Relaxed structures: In3GaTeSe3

In In3GaTeSe3, one Ga atom in 4 was replaced by Al or Si. All runs used one cell of 32 atoms, in which the atoms and the lattice relaxed.

In3GaTeSe3 (P3m1), relaxed in PBE+D3(BJ) (GPAW):
{"group": "P3m1", "cell": {"a": 4.043, "c": 16.5}, "sites": [["Ga", "1b", "1/3", "2/3", 0.0911], ["In", "1a", 0, 0, 0.4107], ["In", "1a", 0, 0, 0.5794], ["In", "1b", "1/3", "2/3", 0.933], ["Se", "1b", "1/3", "2/3", 0.3337], ["Se", "1b", "1/3", "2/3", 0.6569], ["Se", "1c", "2/3", "1/3", 0.1551], ["Te", "1c", "2/3", "1/3", 0.8401]]}

Al substituting for Ga in In3GaTeSe3 (P3m1), 1 in 4, relaxed in PBE+D3(BJ) (GPAW):
{"group": "P3m1", "cell": {"a": 8.067, "c": 16.57}, "sites": [["Al", "1a", 0, 0, 0.9017], ["Ga", "3d", 0.5012, 0.0024, 0.9114], ["In", "1a", 0, 0, 0.0612], ["In", "1b", "1/3", "2/3", 0.4207], ["In", "1b", "1/3", "2/3", 0.5886], ["In", "3d", 0.0021, 0.501, 0.0688], ["In", "3d", 0.3336, 0.1668, 0.4209], ["In", "3d", 0.3338, 0.1669, 0.5888], ["Se", "1a", 0, 0, 0.3436], ["Se", "1a", 0, 0, 0.6657], ["Se", "1c", "2/3", "1/3", 0.8453], ["Se", "3d", 0.0002, 0.5001, 0.666], ["Se", "3d", 0.1666, 0.3333, 0.8455], ["Se", "3d", 0.5, 0.0001, 0.3432], ["Te", "1c", "2/3", "1/3", 0.1601], ["Te", "3d", 0.1642, 0.3284, 0.1598]]}

Si substituting for Ga in In3GaTeSe3 (P3m1), 1 in 4, spin-polarized, relaxed in PBE+D3(BJ) (GPAW):
{"group": "P3m1", "cell": {"a": 8.096, "c": 16.452}, "sites": [["Ga", "3d", 0.5059, 0.0117, 0.9079], ["In", "1a", 0, 0, 0.0642], ["In", "1b", "1/3", "2/3", 0.4207], ["In", "1b", "1/3", "2/3", 0.5894], ["In", "3d", 0.3336, 0.1668, 0.4208], ["In", "3d", 0.3341, 0.1671, 0.5903], ["In", "3d", 0.5042, 0.0084, 0.0669], ["Se", "1a", 0, 0, 0.3433], ["Se", "1a", 0, 0, 0.6665], ["Se", "1c", "2/3", "1/3", 0.8375], ["Se", "3d", 0.0004, 0.5002, 0.3429], ["Se", "3d", 0.0017, 0.5008, 0.6679], ["Se", "3d", 0.1566, 0.3132, 0.848], ["Si", "1a", 0, 0, 0.9065], ["Te", "1c", "2/3", "1/3", 0.1662], ["Te", "3d", 0.166, 0.3321, 0.1571]]}
